Relaxed structures: Ge5SiN8

Biaxial strain was applied to Ge5SiN8 in the (001) plane. Positive strain is tensile. The atoms and the rest of the lattice relaxed, so that the only stress is the imposed one.

Ge5SiN8 (F-43m), relaxed in PBEsol (Quantum ESPRESSO):
{"group": "F-43m", "cell": {"a": 8.153}, "sites": [["Ge", "4b", 0, 0, 0.5], ["Ge", "16e", 0.125, 0.125, 0.125], ["N", "16e", 0.1215, 0.1215, 0.8785], ["N", "16e", 0.1331, 0.1331, 0.3669], ["Si", "4d", 0.25, 0.25, 0.75]]}

Ge5SiN8 (F-43m), -1% biaxial strain in the (001) plane, relaxed in PBEsol (Quantum ESPRESSO):
{"group": "I-4m2", "cell": {"a": 5.707, "c": 8.221}, "sites": [["Ge", "2b", 0, 0, 0.5], ["Ge", "8i", 0, 0.2498, 0.8748], ["N", "8i", 0, 0.244, 0.1207], ["N", "8i", 0, 0.2649, 0.6339], ["Si", "2c", 0, 0.5, 0.25]]}

Ge5SiN8 (F-43m), -2% biaxial strain in the (001) plane, relaxed in PBEsol (Quantum ESPRESSO):
{"group": "I-4m2", "cell": {"a": 5.65, "c": 8.289}, "sites": [["Ge", "2b", 0, 0, 0.5], ["Ge", "8i", 0, 0.2496, 0.8746], ["N", "8i", 0, 0.2451, 0.1199], ["N", "8i", 0, 0.2637, 0.6348], ["Si", "2c", 0, 0.5, 0.25]]}

Ge5SiN8 (F-43m), -3% biaxial strain in the (001) plane, relaxed in PBEsol (Quantum ESPRESSO):
{"group": "I-4m2", "cell": {"a": 5.592, "c": 8.357}, "sites": [["Ge", "2b", 0, 0, 0.5], ["Ge", "8i", 0, 0.2493, 0.8744], ["N", "8i", 0, 0.2464, 0.119], ["N", "8i", 0, 0.2623, 0.6357], ["Si", "2c", 0, 0.5, 0.25]]}

Ge5SiN8 (F-43m), -3% biaxial strain in the (001) plane, other dimensions held, relaxed in PBEsol (Quantum ESPRESSO):
{"group": "I-4m2", "cell": {"a": 5.592, "c": 8.153}, "sites": [["Ge", "2b", 0, 0, 0.5], ["Ge", "8i", 0, 0.2496, 0.8748], ["N", "8i", 0, 0.2456, 0.1199], ["N", "8i", 0, 0.2632, 0.6346], ["Si", "2c", 0, 0.5, 0.25]]}
